Relaxed structures: Y3Al2

One point defect at a time was put into Y3Al2: Y vacancy (4-fold site); Al-on-Y antisite (4-fold site); H interstitial. The perfect cell has 30 atoms. Its lattice was held, and the atoms relaxed.

Y3Al2 (P4/mbm), relaxed in r2SCAN+SOC:
{"group": "P4/mbm", "cell": {"a": 7.941, "c": 4.258}, "sites": [["Al", "4g", 0.1182, 0.3818, 0], ["Y", "2a", 0, 0, 0], ["Y", "4h", 0.176, 0.676, 0.5]]}

A neutral Y vacancy (4-fold site) in Y3Al2 (P4/mbm), 30-atom cell, relaxed in r2SCAN:
{"group": "P4/m", "cell": {"a": 7.941, "c": 12.774}, "sites": [["Al", "4j", 0.1303, 0.4045, 0], ["Al", "8l", 0.1186, 0.3804, 0.3276], ["Y", "1c", 0.5, 0.5, 0], ["Y", "2g", 0, 0, 0.3495], ["Y", "2h", 0.5, 0.5, 0.3204], ["Y", "4k", 0.1876, 0.6608, 0.5], ["Y", "8l", 0.1645, 0.6925, 0.1613]]}

A neutral Y vacancy (4-fold site) in Y3Al2 (P4/mbm), 30-atom cell, relaxed in PBEsol:
{"group": "P4/m", "cell": {"a": 7.801, "c": 12.763}, "sites": [["Al", "4j", 0.1314, 0.4001, 0], ["Al", "8l", 0.1199, 0.3789, 0.3283], ["Y", "1c", 0.5, 0.5, 0], ["Y", "2g", 0, 0, 0.3514], ["Y", "2h", 0.5, 0.5, 0.3181], ["Y", "4k", 0.1902, 0.6575, 0.5], ["Y", "8l", 0.1612, 0.6923, 0.1619]]}

A neutral Y vacancy (4-fold site) in Y3Al2 (P4/mbm), 30-atom cell, relaxed in r2SCAN+SOC:
{"group": "P4/m", "cell": {"a": 7.941, "c": 12.773}, "sites": [["Al", "4j", 0.1303, 0.4043, 0], ["Al", "8l", 0.1186, 0.3804, 0.3277], ["Y", "1c", 0.5, 0.5, 0], ["Y", "2g", 0, 0, 0.3495], ["Y", "2h", 0.5, 0.5, 0.3206], ["Y", "4k", 0.1875, 0.6611, 0.5], ["Y", "8l", 0.1645, 0.6924, 0.1614]]}

A neutral Al-on-Y antisite (4-fold site) in Y3Al2 (P4/mbm), 30-atom cell, relaxed in r2SCAN:
{"group": "P4/m", "cell": {"a": 7.941, "c": 12.774}, "sites": [["Al", "1a", 0, 0, 0], ["Al", "4j", 0.1274, 0.393, 0], ["Al", "8l", 0.1184, 0.3803, 0.3284], ["Y", "1c", 0.5, 0.5, 0], ["Y", "2g", 0, 0, 0.3453], ["Y", "2h", 0.5, 0.5, 0.3225], ["Y", "4k", 0.186, 0.6636, 0.5], ["Y", "8l", 0.1631, 0.692, 0.1612]]}

A neutral Al-on-Y antisite (4-fold site) in Y3Al2 (P4/mbm), 30-atom cell, relaxed in PBEsol:
{"group": "P4/m", "cell": {"a": 7.801, "c": 12.763}, "sites": [["Al", "1a", 0, 0, 0], ["Al", "4j", 0.1288, 0.3889, 0], ["Al", "8l", 0.1196, 0.3791, 0.329], ["Y", "1c", 0.5, 0.5, 0], ["Y", "2g", 0, 0, 0.347], ["Y", "2h", 0.5, 0.5, 0.3203], ["Y", "4k", 0.1884, 0.66, 0.5], ["Y", "8l", 0.1602, 0.6922, 0.1614]]}

A neutral Al-on-Y antisite (4-fold site) in Y3Al2 (P4/mbm), 30-atom cell, relaxed in r2SCAN+SOC:
{"group": "P4/m", "cell": {"a": 7.941, "c": 12.773}, "sites": [["Al", "1a", 0, 0, 0], ["Al", "4j", 0.1274, 0.3928, 0], ["Al", "8l", 0.1185, 0.3803, 0.3284], ["Y", "1c", 0.5, 0.5, 0], ["Y", "2g", 0, 0, 0.3453], ["Y", "2h", 0.5, 0.5, 0.3227], ["Y", "4k", 0.1858, 0.6639, 0.5], ["Y", "8l", 0.1631, 0.6919, 0.1612]]}

A neutral H interstitial in Y3Al2 (P4/mbm), 30-atom cell, relaxed in r2SCAN:
31
Lattice="7.9414 0 0 0 7.9414 0 0 0 12.7741" pbc="T T T"
Al 4.912 0.936 0.042
Al 0.958 3.039 0.026
Y 3.981 3.961 0.007
Al 3.033 6.985 0.02
Y 2.547 1.338 2.129
Y 6.511 2.682 2.129
H 4.784 4.218 2.129
Y 1.338 5.414 2.129
Y 5.386 6.457 2.129
Al 4.912 0.936 4.216
Al 0.958 3.039 4.232
Al 3.033 6.985 4.238
Y 7.934 0.014 4.273
Y 3.981 3.961 4.251
Al 7.035 4.926 4.311
Y 2.581 1.393 6.381
Y 6.547 2.57 6.385
Y 1.417 5.367 6.397
Y 5.359 6.552 6.38
Y 0.001 0.005 8.516
Al 4.912 0.94 8.516
Al 0.948 3.03 8.516
Y 3.98 3.964 8.516
Al 7.006 4.91 8.516
Al 3.034 7.006 8.516
Y 6.547 2.57 10.647
Y 1.417 5.367 10.635
Y 2.581 1.393 10.651
Y 5.359 6.552 10.652
Al 7.035 4.926 12.721
Y 7.934 0.014 12.759

A neutral H interstitial in Y3Al2 (P4/mbm), 30-atom cell, relaxed in PBEsol:
31
Lattice="7.8007 0 0 0 7.8007 0 0 0 12.763" pbc="T T T"
Al 4.837 0.926 0.032
Al 0.949 2.975 0.026
Y 3.912 3.887 0.005
Al 2.966 6.852 0.014
Y 2.528 1.321 2.127
Y 6.395 2.64 2.127
H 4.692 4.146 2.127
Y 1.327 5.302 2.127
Y 5.273 6.35 2.127
Al 4.837 0.926 4.223
Al 0.949 2.975 4.228
Y 3.912 3.887 4.249
Al 2.966 6.852 4.241
Y 0 0.017 4.26
Al 6.895 4.851 4.292
Y 2.537 1.357 6.377
Y 6.444 2.534 6.378
Y 1.377 5.267 6.388
Y 5.261 6.444 6.374
Y 7.8 0.003 8.509
Al 4.835 0.935 8.509
Al 0.942 2.966 8.509
Y 3.909 3.896 8.509
Al 6.87 4.833 8.509
Al 2.97 6.868 8.509
Y 2.537 1.357 10.64
Y 6.444 2.534 10.64
Y 1.377 5.267 10.629
Y 5.261 6.444 10.643
Al 6.895 4.851 12.725
Y 0 0.017 12.757

A neutral H interstitial in Y3Al2 (P4/mbm), 30-atom cell, relaxed in r2SCAN+SOC:
31
Lattice="7.9415 0 0 0 7.9415 0 0 0 12.7729" pbc="T T T"
Al 4.912 0.936 0.042
Al 0.959 3.039 0.026
Y 3.981 3.961 0.006
Al 3.033 6.985 0.02
Y 2.547 1.338 2.129
Y 6.511 2.683 2.129
H 4.783 4.217 2.129
Y 1.338 5.415 2.129
Y 5.386 6.456 2.129
Al 4.912 0.936 4.216
Al 0.959 3.039 4.232
Al 3.033 6.985 4.238
Y 7.935 0.014 4.272
Y 3.981 3.961 4.251
Al 7.035 4.926 4.311
Y 2.581 1.392 6.38
Y 6.548 2.57 6.385
Y 1.417 5.368 6.397
Y 5.359 6.552 6.38
Y 0.001 0.005 8.515
Al 4.912 0.941 8.515
Al 0.948 3.03 8.515
Y 3.98 3.964 8.515
Al 7.006 4.91 8.515
Al 3.035 7.006 8.515
Y 6.548 2.57 10.646
Y 1.417 5.368 10.633
Y 2.581 1.392 10.65
Y 5.359 6.552 10.651
Al 7.035 4.926 12.719
Y 7.935 0.014 12.758
